Relaxed structures: Bi5SbTe9

One point defect at a time was put into a sheet of Bi5SbTe9: Te vacancy (site 5 of 9); Te vacancy (site 7 of 9); Bi-on-Te antisite (site 7 of 9). The perfect cell has 30 atoms. Its lattice was held, and the atoms relaxed.

A sheet of Bi5SbTe9, relaxed in r2SCAN:
30
Lattice="11.6147 0.0029 0 -1.6552 8.6059 0 0 0 20.6442" pbc="T T F"
Te 4.979 0.957 6.583
Te 0.829 2.392 6.561
Te 8.295 3.828 6.564
Te 4.152 5.26 6.583
Te 0.002 6.695 6.561
Te 7.467 8.131 6.564
Bi 2.473 0.48 8.281
Bi 9.956 1.918 8.276
Bi 5.82 3.354 8.296
Bi 1.646 4.782 8.281
Bi 9.129 6.221 8.276
Bi 4.992 7.657 8.296
Te 10.777 4.304 10.341
Te 9.95 8.607 10.341
Te 7.483 1.439 10.36
Te 3.317 2.869 10.352
Te 6.655 5.742 10.36
Te 2.489 7.172 10.352
Bi 4.999 0.958 12.379
Bi 0.823 2.386 12.387
Sb 8.283 3.821 12.373
Bi 4.172 5.261 12.379
Bi -0.005 6.689 12.387
Sb 7.455 8.124 12.373
Te 9.872 1.898 14.031
Te 9.045 6.2 14.031
Te 2.491 0.479 14.104
Te 5.898 3.364 14.066
Te 1.664 4.782 14.104
Te 5.07 7.667 14.066

A neutral Te vacancy (site 5 of 9) in a sheet of Bi5SbTe9, 30-atom cell, relaxed in r2SCAN:
29
Lattice="11.6147 0.0029 0 -1.6552 8.6059 0 0 0 20.6442" pbc="T T F"
Te 0.004 6.677 6.537
Te 5.002 0.95 6.578
Te 0.836 2.364 6.563
Te 8.305 3.801 6.587
Te 4.169 5.249 6.563
Te 7.452 8.18 6.579
Bi 1.678 4.708 8.201
Bi 9.081 6.264 8.175
Bi 2.473 0.465 8.268
Bi 5.833 3.334 8.336
Bi 5.006 7.664 8.265
Bi 9.911 1.972 8.434
Te 3.317 2.839 10.328
Te -1.634 8.579 10.344
Te 7.462 1.448 10.354
Te -0.816 4.351 10.427
Te 6.676 5.73 10.357
Te 2.491 7.131 10.354
Bi 0.689 2.514 12.189
Bi 4.792 0.731 12.398
Sb 8.23 3.842 12.413
Bi 4.217 5.18 12.42
Sb 7.477 8.097 12.419
Bi 0.267 6.997 12.474
Te 9.883 1.911 14.005
Te 1.66 4.817 14.049
Te 9.108 6.257 14.005
Te 5.858 3.266 14.058
Te 5.038 7.637 14.052

A neutral Te vacancy (site 5 of 9) in a sheet of Bi5SbTe9, 30-atom cell, relaxed in PBEsol:
29
Lattice="11.4607 0.0033 0 -1.633 8.49 0 0 0 20.6442" pbc="T T F"
Te 4.916 0.942 6.604
Te 0.794 2.322 6.599
Te 8.18 3.742 6.585
Te 4.114 5.171 6.59
Te 0.019 6.589 6.555
Te 7.362 8.072 6.633
Bi 8.989 6.137 8.236
Bi 2.445 0.45 8.306
Bi 5.746 3.294 8.346
Bi 1.638 4.677 8.263
Bi 4.917 7.544 8.313
Bi 9.797 1.942 8.406
Te 3.276 2.819 10.32
Te 2.451 7.034 10.329
Te 9.82 8.459 10.342
Te 7.339 1.411 10.403
Te 6.592 5.658 10.354
Te -0.773 4.321 10.462
Bi 0.773 2.378 12.241
Bi 4.807 0.847 12.333
Sb 8.166 3.785 12.338
Bi 4.128 5.158 12.377
Bi 0.125 6.833 12.427
Sb 7.372 8.006 12.354
Te 9.768 1.877 13.971
Te 5.791 3.241 14.011
Te 1.625 4.736 14.032
Te 8.994 6.161 13.98
Te 4.975 7.568 14.02

A neutral Te vacancy (site 7 of 9) in a sheet of Bi5SbTe9, 30-atom cell, relaxed in r2SCAN:
29
Lattice="11.6147 0.0029 0 -1.6552 8.6059 0 0 0 20.6442" pbc="T T F"
Te 4.869 0.979 6.606
Te 8.382 3.715 6.57
Te 4.133 5.277 6.619
Te -0.009 6.743 6.625
Te 7.51 8.127 6.579
Bi 2.086 0.683 8.209
Bi 5.837 3.317 8.23
Bi 9.107 6.108 8.212
Bi 10.263 1.8 8.277
Bi 4.993 7.728 8.26
Bi 1.712 4.956 8.472
Te 3.314 2.834 10.346
Te 2.445 7.181 10.282
Te 7.493 1.428 10.366
Te 10.779 4.273 10.359
Te 6.636 5.742 10.364
Te 9.956 8.553 10.356
Bi 4.144 5.282 12.292
Bi 5.092 1.063 12.409
Bi 0.822 2.344 12.398
Sb 8.305 3.843 12.367
Sb 7.422 8.114 12.357
Bi 0.014 6.645 12.468
Te 9.859 1.875 14.026
Te 9.04 6.173 14.049
Te 5.084 7.644 14.036
Te 2.495 0.455 14.108
Te 5.895 3.41 14.059
Te 1.667 4.753 14.117

A neutral Te vacancy (site 7 of 9) in a sheet of Bi5SbTe9, 30-atom cell, relaxed in PBEsol:
29
Lattice="11.4607 0.0033 0 -1.633 8.49 0 0 0 20.6442" pbc="T T F"
Te 4.788 0.955 6.636
Te 8.276 3.676 6.61
Te 4.067 5.187 6.641
Te 0.012 6.639 6.639
Te 7.398 8.054 6.616
Bi 2.186 0.653 8.265
Bi 10.056 1.848 8.334
Bi 5.757 3.285 8.286
Bi 8.999 6.086 8.257
Bi 4.913 7.592 8.312
Bi 1.647 4.771 8.442
Te 2.373 7.108 10.247
Te 7.441 1.419 10.332
Te 3.28 2.795 10.342
Te 10.627 4.241 10.374
Te 6.55 5.66 10.353
Te 9.813 8.426 10.385
Sb 8.187 3.784 12.337
Bi 4.077 5.226 12.303
Sb 7.358 7.997 12.307
Bi 5.012 0.99 12.37
Bi 0.805 2.323 12.364
Bi 0.012 6.58 12.424
Te 9.726 1.838 13.996
Te 5.809 3.365 14.013
Te 8.912 6.102 14.021
Te 5.025 7.534 14.029
Te 2.489 0.471 14.079
Te 1.642 4.684 14.101

A neutral Bi-on-Te antisite (site 7 of 9) in a sheet of Bi5SbTe9, 30-atom cell, relaxed in r2SCAN:
30
Lattice="11.6147 0.0029 0 -1.6552 8.6059 0 0 0 20.6442" pbc="T T F"
Bi 0.867 2.371 6.358
Te 4.992 0.942 6.622
Te 8.313 3.824 6.565
Te 4.172 5.284 6.604
Te 0.013 6.7 6.577
Te 7.451 8.117 6.582
Bi 2.462 0.527 8.246
Bi 10.046 1.917 8.185
Bi 1.623 4.705 8.22
Bi 5.826 3.36 8.292
Bi 9.164 6.208 8.295
Bi 5.013 7.651 8.353
Te 3.31 2.885 10.347
Te 10.782 4.303 10.323
Te 7.425 1.466 10.402
Te 6.659 5.723 10.41
Te 9.934 8.602 10.355
Te 2.534 7.159 10.452
Sb 7.423 8.158 12.337
Bi 4.999 0.943 12.355
Bi 0.832 2.379 12.402
Sb 8.25 3.816 12.415
Bi 4.144 5.27 12.424
Bi 0.002 6.7 12.351
Te 9.868 1.876 14.029
Te 8.987 6.251 13.988
Te 2.454 0.474 14.112
Te 5.931 3.365 14.105
Te 1.623 4.774 14.128
Te 5.08 7.686 14.073

A neutral Bi-on-Te antisite (site 7 of 9) in a sheet of Bi5SbTe9, 30-atom cell, relaxed in PBEsol:
30
Lattice="11.4607 0.0033 0 -1.633 8.49 0 0 0 20.6442" pbc="T T F"
Bi 0.863 2.335 6.383
Te 4.916 0.923 6.642
Te 8.204 3.773 6.581
Te 4.105 5.218 6.629
Te 0.016 6.613 6.607
Te 7.354 8.011 6.601
Bi 9.914 1.895 8.226
Bi 2.43 0.516 8.298
Bi 5.746 3.312 8.315
Bi 1.603 4.646 8.258
Bi 9.03 6.129 8.316
Bi 4.94 7.552 8.384
Te 3.268 2.849 10.348
Te 10.629 4.24 10.344
Te 7.352 1.458 10.386
Te 6.572 5.641 10.407
Te 2.487 7.055 10.418
Te 9.796 8.488 10.36
Bi 4.931 0.934 12.336
Bi 0.001 6.609 12.342
Sb 7.328 8.047 12.288
Bi 0.817 2.348 12.375
Sb 8.163 3.766 12.357
Bi 4.09 5.196 12.406
Te 9.735 1.846 14.001
Te 8.865 6.168 13.964
Te 2.443 0.471 14.097
Te 5.849 3.315 14.073
Te 1.6 4.709 14.116
Te 5.017 7.584 14.051
